Relaxed structures: In3Se4

Films of In3Se4 with (110) faces were cut to different thicknesses. Each has the bulk's composition, and bare surfaces. The in-plane lattice was held at the bulk's, and all atoms relaxed.

In3Se4 (C2/m), relaxed in PBEsol:
{"group": "C2/m", "cell": {"a": 14.414, "b": 3.967, "c": 6.834, "beta": 112.84}, "sites": [["In", "2a", 0, 0, 0], ["In", "4i", 0.2301, 0.5, 0.7094], ["Se", "4i", 0.1233, 0, 0.4567], ["Se", "4i", 0.1401, 0.5, 0.9982]]}

The (110) surface of In3Se4 (C2/m), 3.8 Å film, relaxed in r2SCAN:
7
Lattice="6.8785 -0.0251 0 -2.8403 7.0179 0 0 0 15.7357" pbc="T T F"
Se -1.574 5.994 6.44
Se 1.828 3.085 6.659
In -0.004 1.148 7.868
In 3.718 4.413 7.88
In 0.312 4.875 7.856
Se 2.202 6.203 9.077
Se -1.275 3.319 9.296

The (110) surface of In3Se4 (C2/m), 3.8 Å film, relaxed in PBEsol:
7
Lattice="6.8341 -0.0002 0 -2.7968 6.9322 0 0 0 15.7357" pbc="T T F"
Se -1.547 5.925 6.424
Se 1.829 3.034 6.666
In 0 1.135 7.868
In 3.711 4.378 7.875
In 0.326 4.824 7.861
Se 2.208 6.169 9.07
Se -1.25 3.278 9.311

The (110) surface of In3Se4 (C2/m), 7.6 Å film, relaxed in r2SCAN:
14
Lattice="6.8785 -0.0251 0 -2.8403 7.0179 0 0 0 19.5368" pbc="T T F"
Se -2.083 5.683 6.481
Se 1.774 2.96 6.749
In 0.029 4.732 7.587
In 0.264 0.951 7.901
In 3.296 4.377 8.443
Se 1.641 6.614 8.524
Se 5.549 3.022 9.143
Se 1.317 0.396 10.394
Se 2.385 3.822 11.013
In 0.73 6.058 11.093
In -0.277 2.492 11.636
In 3.997 5.704 11.95
Se 5.092 0.458 12.788
Se -0.77 4.778 13.056

The (110) surface of In3Se4 (C2/m), 7.6 Å film, relaxed in PBEsol:
14
Lattice="6.8341 -0.0002 0 -2.7968 6.9322 0 0 0 19.5368" pbc="T T F"
Se -2.054 5.629 6.488
Se 1.752 2.954 6.754
In 0.041 4.724 7.663
In 0.282 0.955 7.914
In 3.276 4.366 8.447
Se 1.679 6.616 8.545
Se 5.505 2.996 9.152
Se 1.329 0.409 10.385
Se 2.358 3.721 10.992
In 0.761 5.972 11.089
In -0.282 2.451 11.623
In 3.996 5.613 11.873
Se 5.082 0.451 12.783
Se -0.743 4.709 13.049

The (110) surface of In3Se4 (C2/m), 11.4 Å film, relaxed in r2SCAN:
21
Lattice="6.8785 -0.0251 0 -2.8403 7.0179 0 0 0 23.3379" pbc="T T F"
Se -2.104 6.127 6.41
Se 1.942 3.309 6.585
In 0.009 4.924 7.364
In 0.717 1.348 7.974
In 3.403 4.772 8.422
Se 1.471 6.792 8.44
Se -1.201 3.205 8.943
Se -1.967 6.951 10.35
Se 2.272 3.897 10.829
In 0.505 6.026 10.821
In -0.008 2.295 11.669
Se 4.59 0.669 12.509
In 3.517 5.557 12.517
Se -0.89 4.657 12.988
Se 1.184 1.385 14.395
Se 2.551 4.791 14.898
In 0.618 6.811 14.915
In -0.734 3.242 15.364
In 4.012 6.66 15.974
Se 4.919 1.256 16.753
Se -0.753 5.481 16.928

The (110) surface of In3Se4 (C2/m), 11.4 Å film, relaxed in PBEsol:
21
Lattice="6.8341 -0.0002 0 -2.7968 6.9322 0 0 0 23.3379" pbc="T T F"
Se -2.016 6.268 6.505
Se 2.07 3.546 6.575
In 0.085 5.028 7.439
In 1.077 1.551 8.087
In 3.461 4.96 8.49
Se 4.231 0.02 8.56
Se -1.045 3.237 8.984
Se -2.021 6.868 10.374
Se 2.293 3.844 10.754
In 0.507 5.98 10.852
In 0 2.27 11.669
In 3.53 5.493 12.486
Se 4.541 0.696 12.584
Se -0.776 4.606 12.964
Se 1.045 1.304 14.354
Se 2.603 4.521 14.777
In 0.577 6.512 14.848
In -1.077 2.99 15.251
In 3.952 6.445 15.899
Se 4.764 0.995 16.763
Se -0.781 5.205 16.833
